Orthorhombic HoNi4Si2 from first principles

The starting structure is that of NdRe4Si2 (Pnnm), with Nd replaced by Ho, and Re replaced by Ni.

Method
VASP relaxed the atoms and the lattice in PBE, with PBE PAW potentials (Si, Ni_pv, Ho_3), a 520 eV cutoff, Gaussian smearing of 0.1 eV and 4×2×7 k-points along the computed cell's own vectors. The spins are collinear and spin–orbit coupling is left out, so no moment has an orbital part. An atom's moment is the part within a sphere round it, so the atoms' moments needn't add up to the cell's.

Computing times, on virtual CPUs of a shared server
Method | k-points | Work | Runs | Total CPU time
PBE (VASP) | 4×2×7 | 1 cell of 28 atoms, relaxed | 2 | 3.9 h
A total includes any relaxation, mostly from another method's geometry, and further runs for band edges, spin states, other properties or references, whose cells and meshes can differ.

The 4f electrons of Ho are frozen in the core, as in Ho³⁺, so no computed moment includes theirs. By Hund's rules the free ion has 10 μB, from spin and orbit together, and a crystal's field can lower that. The PBE formation energy is against the pure elements, each relaxed by the same method, and has no fitted corrections. In a test on known compounds, such values lay typically 0.05 eV per atom from measured enthalpies, and over 0.18 in one case of ten. It doesn't show whether the crystal is stable against other compounds.

Results
Property | Method and value
Net spin moment of the 28-atom cell, without the 4f electrons of Ho | PBE gives 0.00 μB
Formation energy | PBE gives −0.623 eV/atom
Volume | PBE gives 13.49 Å³ per atom

In PBE the state given has no atom with a moment of 0.1 μB or more, and no gap or one of under 0.1 eV. Its spins started with sizes of 1.5 μB on Ni. The crystal was relaxed from a start with parallel spins. No antiparallel start was tried, and one might keep its moments. The relaxation kept the symmetry of the atoms and their starting spins. Any distortions of under 0.02 Å were then averaged out.

Structure
The crystal is orthorhombic, Pnnm (No. 58), with a = 6.697 Å, b = 14.732 Å, c = 3.829 Å. These and the sites are of the conventional cell, and the computed one has 28 atoms.

Element | Site | Position | Spin moment in PBE, without the 4f electrons of Ho (μB)
Si | 4g | 0.1767, 0.5263, 0 | 0.00
Si | 4g | 0.3199, 0.2687, 0 | 0.00
Ni | 4g | 0.1571, 0.0482, 0 | 0.00
Ni | 4g | 0.2613, 0.6763, 0 | 0.00
Ni | 4g | 0.4212, 0.4184, 0 | 0.00
Ni | 4g | 0.0031, 0.2048, 0 | 0.00
Ho | 4g | 0.5941, 0.1216, 0 | 0.00